Computed properties of Ba4MgCd3 (Im-3m)

This crystal was derived from BaMg (Pmma) by replacing 75% of the Mg by Cd in an ordered pattern.

The DFT code relaxed the cell in PBEsol, with the DFT code's soft PAW datasets, plane waves to 420 eV, Gaussian smearing of 0.1 eV. A copy was also relaxed with the hybrid HSE06, the machine-learned potential PET-OMat-S and r2SCAN.

Computing times, on virtual CPUs of a shared Intel Xeon server
Method | k-points | One run
PBEsol | 6×6×6 | 40 s on 1 CPU
r2SCAN | 6×6×6 | 38 s on 1 CPU
HSE06 | 5×5×5 | 82 s on 6 CPUs
PET-OMat-S | n/a | under 1 s on 1 CPU
One run is the wall time to compute the 8-atom cell from scratch, at fixed geometry with those k-points, plus any analysis of its bands, orbitals and charges, which differs between methods.

HSE06 tends to make a metal's bands too wide and its moments too large, so a GGA is often nearer to measurement. The density of states is a broadened average over interpolated bands, and can be 20% or more from the value at the Fermi level itself.

The crystal is cubic, Im-3m (No. 229), with a = 8.349 Å. Its sites are Cd 6b (0, 0, 1/2); Mg 2a (0, 0, 0); Ba 8c (1/4, 1/4, 1/4).

At 0 K, PBEsol finds no imaginary vibration at the zone centre. Its PBEsol energy of mixing from BaMg and BaCd in the Pmma structure is +5 meV/atom.

Formation energy (eV/atom): PBEsol gives −0.240, HSE06 gives −0.250, PET-OMat-S gives −0.257, r2SCAN gives −0.265
Volume per atom (Å³): PBEsol gives 36.38, HSE06 gives 39.95, PET-OMat-S gives 39.61, r2SCAN gives 38.84
Bulk modulus (GPa): PBEsol gives 22, HSE06 gives 18, PET-OMat-S gives 18, r2SCAN gives 20
Density of states within 0.4 eV of E_F (states/eV per atom): PBEsol gives 0.84, HSE06 gives 0.79, r2SCAN gives 0.85
Shear modulus (GPa): PBEsol gives 13, HSE06 gives 14, PET-OMat-S gives 12, r2SCAN gives 13
Debye temperature from elasticity (K): PBEsol gives 158, HSE06 gives 164, PET-OMat-S gives 154, r2SCAN gives 160

It has no band gap in PBEsol, and the states at the Fermi level are mainly Ba d and Cd p. It has none in HSE06 either.